Relaxed structures: Y3Zn9Al2

One point defect at a time was put into Y3Zn9Al2: Y-on-Al antisite; Zn vacancy (8-fold site); Y vacancy (17-fold site). The perfect cell has 28 atoms. Its lattice was held, and the atoms relaxed.

A neutral Y-on-Al antisite in Y3Zn9Al2 (C2/m), 28-atom cell, relaxed in r2SCAN:
28
Lattice="-2.1094 4.6594 6.3034 -2.1094 -4.6594 6.3034 8.4439 0 0.0022" pbc="T T T"
Zn 6.349 1.287 1.936
Zn 2.097 -1.247 2.045
Zn 2.103 1.213 2.001
Zn 6.364 -1.193 2.089
Y 4.245 -0.031 3.667
Y -0.021 0.03 3.79
Zn 2.08 2.099 4.422
Zn 6.36 2.116 4.432
Zn 2.084 -2.105 4.49
Zn 6.353 -2.08 4.53
Y -2.069 -4.628 6.292
Y 2.072 -4.628 6.316
Al 0.002 -1.918 6.304
Al 4.224 -1.703 6.305
Zn -1.925 -0.101 6.341
Zn 1.928 -0.101 6.267
Y 4.224 1.647 6.305
Al 0.002 1.936 6.304
Zn -2.081 -2.105 8.118
Zn 2.094 -2.08 8.08
Zn -2.076 2.099 8.186
Zn 2.087 2.116 8.178
Y 0.024 0.03 8.818
Y 4.202 -0.031 8.943
Zn 2.083 -1.193 10.521
Zn -2.094 -1.247 10.563
Zn -2.1 1.213 10.607
Zn 2.098 1.287 10.674

A neutral Y-on-Al antisite in Y3Zn9Al2 (C2/m), 28-atom cell, relaxed in PBEsol:
28
Lattice="-2.104 4.5828 6.2791 -2.104 -4.5828 6.2791 8.4217 0 0.0019" pbc="T T T"
Zn 6.332 1.261 1.928
Zn 2.093 -1.23 2.045
Zn 2.097 1.203 2
Zn 6.345 -1.187 2.09
Y 4.232 -0.023 3.646
Y -0.019 0.023 3.758
Zn 2.075 2.05 4.421
Zn 6.342 2.065 4.421
Zn 2.086 -2.06 4.484
Zn 6.331 -2.038 4.523
Zn 1.92 -0.077 6.247
Y -2.06 -4.559 6.268
Y 2.062 -4.559 6.291
Al 0.001 -1.877 6.28
Al 4.212 -1.661 6.28
Zn -1.917 -0.077 6.312
Y 4.212 1.621 6.28
Al 0.001 1.895 6.28
Zn 2.093 -2.038 8.038
Zn -2.083 -2.06 8.075
Zn -2.072 2.05 8.138
Zn 2.083 2.065 8.14
Y 0.022 0.023 8.801
Y 4.193 -0.023 8.915
Zn -2.09 -1.23 10.514
Zn 2.08 -1.187 10.471
Zn -2.094 1.203 10.559
Zn 2.092 1.261 10.633

A neutral Zn vacancy (8-fold site) in Y3Zn9Al2 (C2/m), 28-atom cell, relaxed in r2SCAN:
{"group": "C2/m", "cell": {"a": 13.294, "b": 9.319, "c": 8.444, "beta": 108.49}, "sites": [["Al", "8j", 0.0009, 0.3035, 0.2513], ["Y", "2a", 0, 0, 0], ["Y", "2c", 0, 0, 0.5], ["Y", "4i", 0.202, 0.5, 0.3479], ["Y", "4i", 0.202, 0.5, 0.8542], ["Zn", "2b", 0, 0.5, 0], ["Zn", "8j", 0.1354, 0.2795, 0.5677], ["Zn", "8j", 0.1385, 0.2761, 0.0694], ["Zn", "8j", 0.1606, 0.1364, 0.8293], ["Zn", "8j", 0.1637, 0.1355, 0.3329]]}

A neutral Zn vacancy (8-fold site) in Y3Zn9Al2 (C2/m), 28-atom cell, relaxed in PBEsol:
{"group": "C2/m", "cell": {"a": 13.244, "b": 9.166, "c": 8.422, "beta": 108.51}, "sites": [["Al", "8j", 0.0005, 0.3172, 0.257], ["Y", "2a", 0, 0, 0], ["Y", "2c", 0, 0, 0.5], ["Y", "4i", 0.2071, 0.5, 0.3491], ["Y", "4i", 0.2085, 0.5, 0.8587], ["Zn", "2b", 0, 0.5, 0], ["Zn", "8j", 0.1378, 0.2849, 0.5688], ["Zn", "8j", 0.1383, 0.2781, 0.0694], ["Zn", "8j", 0.1575, 0.1382, 0.8273], ["Zn", "8j", 0.1597, 0.1368, 0.3315]]}

A neutral Y vacancy (17-fold site) in Y3Zn9Al2 (C2/m), 28-atom cell, relaxed in r2SCAN:
27
Lattice="-2.1094 4.6594 6.3034 -2.1094 -4.6594 6.3034 8.4439 0 0.0022" pbc="T T T"
Y 0.002 0 0.012
Zn 6.287 -1.249 2.035
Zn 6.287 1.249 2.035
Zn 2.168 -1.245 2.065
Zn 2.168 1.245 2.065
Y 0.001 0 3.752
Zn 2.149 -2.014 4.555
Zn 6.291 -2.01 4.568
Zn 2.149 2.014 4.555
Zn 6.291 2.01 4.568
Al 0.008 -1.869 6.323
Al 4.211 -1.782 6.276
Zn 2.074 0 6.299
Al 4.211 1.782 6.276
Al 0.008 1.869 6.323
Zn -2.076 0 6.364
Zn 2.121 -2.024 8.017
Zn 2.121 2.024 8.017
Zn -2.107 -2.089 8.055
Zn -2.107 2.089 8.055
Y 4.234 0 8.837
Y -0.003 0 8.862
Zn -2.115 -1.277 10.568
Zn 2.116 -1.277 10.555
Zn -2.115 1.277 10.568
Zn 2.116 1.277 10.555
Y -0.003 0 12.604

A neutral Y vacancy (17-fold site) in Y3Zn9Al2 (C2/m), 28-atom cell, relaxed in PBEsol:
27
Lattice="-2.104 4.5828 6.2791 -2.104 -4.5828 6.2791 8.4217 0 0.0019" pbc="T T T"
Y 0.01 0 0
Zn 6.274 -1.231 2.011
Zn 6.274 1.231 2.011
Zn 2.162 -1.227 2.051
Zn 2.162 1.227 2.051
Y 0.002 0 3.716
Zn 2.146 -1.975 4.521
Zn 6.268 -1.959 4.531
Zn 2.146 1.975 4.521
Zn 6.268 1.959 4.531
Al 4.198 -1.715 6.247
Al 4.198 1.715 6.247
Al 0.009 -1.817 6.301
Zn 2.054 0 6.276
Al 0.009 1.817 6.301
Zn -2.06 0 6.355
Zn -2.1 -2.053 8.038
Zn 2.114 -1.982 8.011
Zn 2.114 1.982 8.011
Zn -2.1 2.053 8.038
Y -0.006 0 8.844
Y 4.225 0 8.819
Zn -2.111 -1.259 10.531
Zn 2.111 -1.252 10.525
Zn -2.111 1.259 10.531
Zn 2.111 1.252 10.525
Y -0.008 0 12.55
